Hexagonal Ni9Tl5B4 from first principles

The starting structure is that of Ir9In5B4 (P-62m), with Ir replaced by Ni, and In replaced by Tl.

VASP relaxed the atoms and the lattice in PBE, with PBE PAW potentials (B, Ni_pv, Tl_d), a 520 eV cutoff, Gaussian smearing of 0.1 eV and 6×6×3 k-points along the computed cell's own vectors. The spins are collinear and spin–orbit coupling is left out, so no moment has an orbital part. An atom's moment is the part within a sphere round it, so the atoms' moments needn't add up to the cell's.

Computing times, on virtual CPUs of a shared Intel Xeon server
Method | k-points | Work | Runs | Total CPU time
PBE (VASP) | 6×6×3 | 1 cell of 18 atoms, relaxed | 4 | 94 min
A total includes any relaxation, mostly from another method's geometry, and further runs for band edges, spin states, other properties or references, whose cells and meshes can differ.

The PBE formation energy is against the pure elements, each relaxed by the same method, and has no fitted corrections. In a test on known compounds, such values lay typically 0.05 eV per atom from measured enthalpies, and over 0.18 in one case of ten. It doesn't show whether the crystal is stable against other compounds.

The crystal is hexagonal, P6/mmm (No. 191), with a = 5.393 Å, c = 9.952 Å. These and the sites are of the conventional cell, and the computed one has 18 atoms.

Element | Site | Position | Spin moment in PBE (μB)
B | 4h | 1/3, 2/3, 0.1394 | 0.00
Ni | 6i | 0, 1/2, 0.2609 | 0.00
Ni | 3f | 0, 1/2, 0 | 0.00
Tl | 1a | 0, 0, 0 | 0.00
Tl | 2d | 1/3, 2/3, 1/2 | 0.00
Tl | 2e | 0, 0, 0.3303 | 0.00

Property | Method and value
Net spin moment of the 18-atom cell | PBE gives 0.00 μB
Formation energy | PBE gives −0.004 eV/atom
Volume | PBE gives 13.93 Å³ per atom

In PBE the state given has no atom with a moment of 0.1 μB or more, and no gap or one of under 0.1 eV. Its spins started with sizes of 1.5 μB on Ni. The crystal was first relaxed from a start with parallel spins, and two other patterns of signs were then tried at that geometry. Both ended with much the same moments as the first. An order that wasn't tried may lie lower. The relaxation kept the symmetry of the atoms and their starting spins. Any distortions of under 0.02 Å were then averaged out. The crystal started in the space group P-62m and ended in P6/mmm.